Crystal record: Hf8GaN4 (I4/m)

This crystal was built from Ti8GaN4 (C2/m) by replacing Ti by Hf.

Our DFT code relaxed the cell in r2SCAN, with our DFT code's soft PAW datasets, plane waves to 500 eV, Gaussian smearing of 0.1 eV. A copy was also relaxed with PBEsol (our DFT code) and the machine-learned potential MACE-MPA-0.

Computing times, on virtual CPUs of a shared AMD EPYC server
Method | k-points | One run
r2SCAN (our DFT code) | 10×10×10 | 3 min on 2 CPUs
r2SCAN (VASP) | 10×10×10 | not given
PBEsol (our DFT code) | 10×10×10 | 2 min on 2 CPUs
SCAN+rVV10 (VASP) | 10×10×10 | not given
r2SCAN (our DFT code, second run) | 10×10×10 | 1.8 min on 4 CPUs
MACE-MPA-0 | n/a | under 1 s on 1 CPU
One run is the wall time to compute the 13-atom cell from scratch, at fixed geometry with those k-points, plus any analysis of its bands, orbitals and charges, which differs between methods.

A machine-learned potential finds that this structure, once disturbed, distorts and gains at least 11 meV per atom. The density of states is a broadened average over interpolated bands, and can be 20% or more from the value at the Fermi level itself.

The crystal is tetragonal (I4/m). Its primitive cell in POSCAR format:
Hf8GaN4
1.0
0 -3.2325 0
-7.8591 1.6163 0.0312
-0.0312 1.6163 -7.8591
N Hf Ga
4 8 1
Direct
0.8445 0.1602 0.5288
0.1555 0.8398 0.4712
0.6843 0.5288 0.8398
0.3157 0.4712 0.1602
0.9591 0.6202 0.2981
0.0409 0.3798 0.7019
0.6793 0.3224 0.0361
0.3207 0.6776 0.9639
0.661 0.7019 0.6202
0.339 0.2981 0.3798
0.6431 0.9639 0.3224
0.3569 0.0361 0.6776
0 0 0

Property | r2SCAN | PBEsol | MACE-MPA-0
Formation energy (eV/atom) | −1.259 | −1.256 | −1.206
Volume per atom (Å³) | 15.36 | 15.08 | 15.33
Density of states within 0.4 eV of E_F (states/eV per atom) | 0.42 | 0.47 | n/a

It has no band gap in r2SCAN, and the states at the Fermi level are mainly Hf d.

At 0 K, MACE-MPA-0 finds it unstable against strain.